Ag2AuAl (P4/mmm)

This crystal was modelled from Pd2AuAl (P4/mmm) by replacing Pd by Ag.

We optimised the atoms and lattice with plane-wave r2SCAN in VASP, keeping the symmetry. We then ran the hybrid HSE06 (VASP) and RPA@r2SCAN (VASP) on the result. For comparison we relaxed it with PBEsol (VASP).

Computing times, on virtual CPUs of a shared Intel Xeon server
Method | k-points | One run
r2SCAN (VASP) | 12×12×5 | not given
r2SCAN (GPAW) | 12×12×5 | 2.3 min on 2 CPUs
PBEsol (VASP) | 12×12×5 | not given
SCAN (GPAW) | 12×12×5 | 2.8 min on 2 CPUs
HSE06 (VASP) | 12×12×6 | not given
HSE12s (VASP) | 12×12×6 | not given
RPA@r2SCAN (VASP) | n/a | not given
One run is the wall time to compute the 4-atom cell from scratch, at fixed geometry with those k-points, plus any analysis of its bands, orbitals and charges, which differs between methods. HSE06 (VASP) takes its exact exchange from every second k-point along each axis. The RPA's time for a cell covers about twenty starts of its program, on the primitive cell and several k-meshes, which count as one run.

The RPA's numerical error is about 5 meV per atom in a crystal with a clear gap and 15 in one without, or at times three times that, so it doesn't resolve smaller differences. The Fermi velocity is from interpolated bands, which at times puts it 10 to 20% too low. HSE06 tends to make a metal's bands too wide and its moments too large, so a GGA is often nearer to measurement. The density of states is a broadened average over interpolated bands, and can be 20% or more from the value at the Fermi level itself.

The crystal is tetragonal (P4/mmm). Its primitive cell in fractional coordinates:
a, b, c = 2.906, 2.906, 7.947 Å; α, β, γ = 90°, 90°, 90°
Al 0.5 0.5 0.5
Ag 0 0 0.2657
Ag 0 0 0.7343
Au 0.5 0.5 0

At 0 K, PBEsol finds no imaginary vibration at the zone centre.

Property | Method and value
Formation energy (eV/atom) | r2SCAN gives −0.056, PBEsol gives −0.086, RPA@r2SCAN gives −0.043
Volume per atom (Å³) | r2SCAN gives 16.78, PBEsol gives 16.32
Bulk modulus (GPa) | r2SCAN gives 118, PBEsol gives 128
Density of states at E_F (states/eV per atom) | r2SCAN gives 0.30, HSE06 gives 0.26, PBEsol gives 0.29
Shear modulus (GPa) | r2SCAN gives 31, PBEsol gives 32
Debye temperature from elasticity (K) | r2SCAN gives 220, PBEsol gives 223
Highest phonon at Γ (cm⁻¹) | PBEsol gives 252
Mean Fermi velocity (10⁵ m/s) | r2SCAN gives 9.4, HSE06 gives 11.3, PBEsol gives 9.4

It has no band gap in r2SCAN. It has none in HSE06 or HSE12s either. The force field EAM has no result, as it relaxes the parent to another structure.